Relaxed structures: Sr2Au3Ge

Biaxial strain was applied to Sr2Au3Ge in the (0001) plane. Positive strain is tensile. Indices refer to the conventional cell of the ordered crystal (R-3m). The atoms and the rest of the lattice relaxed, so that the only stress is the imposed one.

Sr2Au3Ge (R-3m), relaxed in r2SCAN (our DFT code):
{"group": "R-3m", "cell": {"a": 5.844, "c": 13.801}, "sites": [["Au", "9d", 0, 0.5, 0.5], ["Ge", "3a", 0, 0, 0], ["Sr", "6c", 0, 0, 0.3733]]}

Sr2Au3Ge (R-3m), relaxed in PBEsol (our DFT code):
{"group": "R-3m", "cell": {"a": 5.779, "c": 13.666}, "sites": [["Au", "9d", 0, 0.5, 0.5], ["Ge", "3a", 0, 0, 0], ["Sr", "6c", 0, 0, 0.3737]]}

Sr2Au3Ge (R-3m), relaxed in r2SCAN-L (VASP):
{"group": "R-3m", "cell": {"a": 5.877, "c": 13.956}, "sites": [["Au", "9d", 0, 0.5, 0.5], ["Ge", "3a", 0, 0, 0], ["Sr", "6c", 0, 0, 0.3731]]}

Sr2Au3Ge (R-3m), relaxed in HISS (our DFT code):
{"group": "R-3m", "cell": {"a": 5.826, "c": 14.016}, "sites": [["Au", "9d", 0, 0.5, 0.5], ["Ge", "3a", 0, 0, 0], ["Sr", "6c", 0, 0, 0.3737]]}

Sr2Au3Ge (R-3m), -1.5% biaxial strain in the (0001) plane, relaxed in r2SCAN (our DFT code):
{"group": "R-3m", "cell": {"a": 5.757, "c": 13.989}, "sites": [["Au", "9d", 0, 0.5, 0.5], ["Ge", "3a", 0, 0, 0], ["Sr", "6c", 0, 0, 0.3741]]}

Sr2Au3Ge (R-3m), -1.5% biaxial strain in the (0001) plane, relaxed in PBEsol (our DFT code):
{"group": "R-3m", "cell": {"a": 5.692, "c": 13.858}, "sites": [["Au", "9d", 0, 0.5, 0.5], ["Ge", "3a", 0, 0, 0], ["Sr", "6c", 0, 0, 0.3744]]}

Sr2Au3Ge (R-3m), -1.5% biaxial strain in the (0001) plane, relaxed in r2SCAN-L (VASP):
{"group": "R-3m", "cell": {"a": 5.789, "c": 14.133}, "sites": [["Au", "9d", 0, 0.5, 0.5], ["Ge", "3a", 0, 0, 0], ["Sr", "6c", 0, 0, 0.374]]}

Sr2Au3Ge (R-3m), -1.5% biaxial strain in the (0001) plane, relaxed in HSE06 (our DFT code):
{"group": "R-3m", "cell": {"a": 5.763, "c": 14.288}, "sites": [["Au", "9d", 0, 0.5, 0.5], ["Ge", "3a", 0, 0, 0], ["Sr", "6c", 0, 0, 0.3744]]}

Sr2Au3Ge (R-3m), -1.5% biaxial strain in the (0001) plane, relaxed in HISS (our DFT code):
{"group": "R-3m", "cell": {"a": 5.739, "c": 14.395}, "sites": [["Au", "9d", 0, 0.5, 0.5], ["Ge", "3a", 0, 0, 0], ["Sr", "6c", 0, 0, 0.3745]]}

Sr2Au3Ge (R-3m), -0.75% biaxial strain in the (0001) plane, relaxed in r2SCAN (our DFT code):
{"group": "R-3m", "cell": {"a": 5.8, "c": 13.895}, "sites": [["Au", "9d", 0, 0.5, 0.5], ["Ge", "3a", 0, 0, 0], ["Sr", "6c", 0, 0, 0.3737]]}

Sr2Au3Ge (R-3m), -0.75% biaxial strain in the (0001) plane, relaxed in PBEsol (our DFT code):
{"group": "R-3m", "cell": {"a": 5.736, "c": 13.759}, "sites": [["Au", "9d", 0, 0.5, 0.5], ["Ge", "3a", 0, 0, 0], ["Sr", "6c", 0, 0, 0.3741]]}

Sr2Au3Ge (R-3m), -0.75% biaxial strain in the (0001) plane, relaxed in r2SCAN-L (VASP):
{"group": "R-3m", "cell": {"a": 5.833, "c": 14.042}, "sites": [["Au", "9d", 0, 0.5, 0.5], ["Ge", "3a", 0, 0, 0], ["Sr", "6c", 0, 0, 0.3735]]}

Sr2Au3Ge (R-3m), -0.75% biaxial strain in the (0001) plane, relaxed in HSE06 (our DFT code):
{"group": "R-3m", "cell": {"a": 5.807, "c": 14.093}, "sites": [["Au", "9d", 0, 0.5, 0.5], ["Ge", "3a", 0, 0, 0], ["Sr", "6c", 0, 0, 0.374]]}

Sr2Au3Ge (R-3m), -0.75% biaxial strain in the (0001) plane, relaxed in HISS (our DFT code):
{"group": "R-3m", "cell": {"a": 5.783, "c": 14.183}, "sites": [["Au", "9d", 0, 0.5, 0.5], ["Ge", "3a", 0, 0, 0], ["Sr", "6c", 0, 0, 0.374]]}

Sr2Au3Ge (R-3m), +0.75% biaxial strain in the (0001) plane, relaxed in r2SCAN (our DFT code):
{"group": "R-3m", "cell": {"a": 5.888, "c": 13.709}, "sites": [["Au", "9d", 0, 0.5, 0.5], ["Ge", "3a", 0, 0, 0], ["Sr", "6c", 0, 0, 0.3728]]}

Sr2Au3Ge (R-3m), +0.75% biaxial strain in the (0001) plane, relaxed in PBEsol (our DFT code):
{"group": "R-3m", "cell": {"a": 5.822, "c": 13.572}, "sites": [["Au", "9d", 0, 0.5, 0.5], ["Ge", "3a", 0, 0, 0], ["Sr", "6c", 0, 0, 0.3733]]}

Sr2Au3Ge (R-3m), +0.75% biaxial strain in the (0001) plane, relaxed in r2SCAN-L (VASP):
{"group": "R-3m", "cell": {"a": 5.921, "c": 13.865}, "sites": [["Au", "9d", 0, 0.5, 0.5], ["Ge", "3a", 0, 0, 0], ["Sr", "6c", 0, 0, 0.3726]]}

Sr2Au3Ge (R-3m), +0.75% biaxial strain in the (0001) plane, relaxed in HSE06 (our DFT code):
{"group": "R-3m", "cell": {"a": 5.894, "c": 13.826}, "sites": [["Au", "9d", 0, 0.5, 0.5], ["Ge", "3a", 0, 0, 0], ["Sr", "6c", 0, 0, 0.3733]]}

Sr2Au3Ge (R-3m), +0.75% biaxial strain in the (0001) plane, relaxed in HISS (our DFT code):
{"group": "R-3m", "cell": {"a": 5.87, "c": 13.882}, "sites": [["Au", "9d", 0, 0.5, 0.5], ["Ge", "3a", 0, 0, 0], ["Sr", "6c", 0, 0, 0.3734]]}

Sr2Au3Ge (R-3m), +1.5% biaxial strain in the (0001) plane, relaxed in r2SCAN (our DFT code):
{"group": "R-3m", "cell": {"a": 5.932, "c": 13.62}, "sites": [["Au", "9d", 0, 0.5, 0.5], ["Ge", "3a", 0, 0, 0], ["Sr", "6c", 0, 0, 0.3723]]}

Sr2Au3Ge (R-3m), +1.5% biaxial strain in the (0001) plane, relaxed in PBEsol (our DFT code):
{"group": "R-3m", "cell": {"a": 5.866, "c": 13.483}, "sites": [["Au", "9d", 0, 0.5, 0.5], ["Ge", "3a", 0, 0, 0], ["Sr", "6c", 0, 0, 0.3729]]}

Sr2Au3Ge (R-3m), +1.5% biaxial strain in the (0001) plane, relaxed in r2SCAN-L (VASP):
{"group": "R-3m", "cell": {"a": 5.965, "c": 13.77}, "sites": [["Au", "9d", 0, 0.5, 0.5], ["Ge", "3a", 0, 0, 0], ["Sr", "6c", 0, 0, 0.372]]}

Sr2Au3Ge (R-3m), +1.5% biaxial strain in the (0001) plane, relaxed in HSE06 (our DFT code):
{"group": "R-3m", "cell": {"a": 5.938, "c": 13.718}, "sites": [["Au", "9d", 0, 0.5, 0.5], ["Ge", "3a", 0, 0, 0], ["Sr", "6c", 0, 0, 0.3729]]}

Sr2Au3Ge (R-3m), +1.5% biaxial strain in the (0001) plane, relaxed in HISS (our DFT code):
{"group": "R-3m", "cell": {"a": 5.914, "c": 13.766}, "sites": [["Au", "9d", 0, 0.5, 0.5], ["Ge", "3a", 0, 0, 0], ["Sr", "6c", 0, 0, 0.3731]]}

Sr2Au3Ge (R-3m), +1.5% biaxial strain in the (0001) plane, other dimensions held, relaxed in r2SCAN (our DFT code):
{"group": "R-3m", "cell": {"a": 5.932, "c": 13.802}, "sites": [["Au", "9d", 0, 0.5, 0.5], ["Ge", "3a", 0, 0, 0], ["Sr", "6c", 0, 0, 0.3725]]}

Sr2Au3Ge (R-3m), +1.5% biaxial strain in the (0001) plane, other dimensions held, relaxed in PBEsol (our DFT code):
{"group": "R-3m", "cell": {"a": 5.866, "c": 13.664}, "sites": [["Au", "9d", 0, 0.5, 0.5], ["Ge", "3a", 0, 0, 0], ["Sr", "6c", 0, 0, 0.373]]}

Sr2Au3Ge (R-3m), +1.5% biaxial strain in the (0001) plane, other dimensions held, relaxed in r2SCAN-L (VASP):
{"group": "R-3m", "cell": {"a": 5.965, "c": 13.956}, "sites": [["Au", "9d", 0, 0.5, 0.5], ["Ge", "3a", 0, 0, 0], ["Sr", "6c", 0, 0, 0.3723]]}

Sr2Au3Ge (R-3m), +1.5% biaxial strain in the (0001) plane, other dimensions held, relaxed in HSE06 (our DFT code):
{"group": "R-3m", "cell": {"a": 5.938, "c": 13.95}, "sites": [["Au", "9d", 0, 0.5, 0.5], ["Ge", "3a", 0, 0, 0], ["Sr", "6c", 0, 0, 0.373]]}

Sr2Au3Ge (R-3m), +1.5% biaxial strain in the (0001) plane, other dimensions held, relaxed in HISS (our DFT code):
{"group": "R-3m", "cell": {"a": 5.914, "c": 14.013}, "sites": [["Au", "9d", 0, 0.5, 0.5], ["Ge", "3a", 0, 0, 0], ["Sr", "6c", 0, 0, 0.3731]]}
